Relaxed structures: AlN

In AlN, a fraction x of the N atoms was replaced by As. Every composition used one cell of 12 atoms with 6 of these sites, and the atoms and the lattice relaxed.

Al6AsN5 (P31m), relaxed in LDA (GPAW):
{"group": "P31m", "cell": {"a": 5.603, "c": 5.169}, "sites": [["Al", "1a", 0, 0, 0.9105], ["Al", "2b", "1/3", "2/3", 0.0155], ["Al", "3c", 0, 0.6053, 0.5213], ["As", "1a", 0, 0, 0.3797], ["N", "2b", "1/3", "2/3", 0.3847], ["N", "3c", 0, 0.6445, 0.8851]]}

Al3As2N (Cmc21), relaxed in LDA (GPAW):
{"group": "Cmc2_1", "cell": {"a": 11.102, "b": 6.303, "c": 5.904}, "sites": [["Al", "4a", 0, 0.3863, 0.4405], ["Al", "8b", 0.1398, 0.1994, 0.0274], ["As", "8b", 0.1583, 0.1757, 0.6175], ["N", "4a", 0, 0.3555, 0.1146]]}

Al6As5N (P31m), relaxed in LDA (GPAW):
{"group": "P31m", "cell": {"a": 6.61, "c": 6.241}, "sites": [["Al", "1a", 0, 0, 0.5759], ["Al", "2b", "1/3", "2/3", 0.4933], ["Al", "3c", 0, 0.2777, 0.9877], ["As", "2b", "1/3", "2/3", 0.883], ["As", "3c", 0, 0.3124, 0.378], ["N", "1a", 0, 0, 0.8843]]}
